Relaxed structures: La2ZnTiO6

In La2ZnTiO6, every Ti atom was replaced by Zr or Hf. Each began in the structure of La2ZnTiO6, and the atoms and the lattice relaxed within its symmetry.

La2ZnHfO6 (Fm-3m), held on the lattice of La2ZnTiO6, relaxed in PBEsol (Quantum ESPRESSO):
{"group": "Fm-3m", "cell": {"a": 7.821}, "sites": [["Hf", "4a", 0, 0, 0], ["La", "8c", 0.25, 0.25, 0.25], ["O", "24e", 0, 0, 0.2525], ["Zn", "4b", 0, 0, 0.5]]}
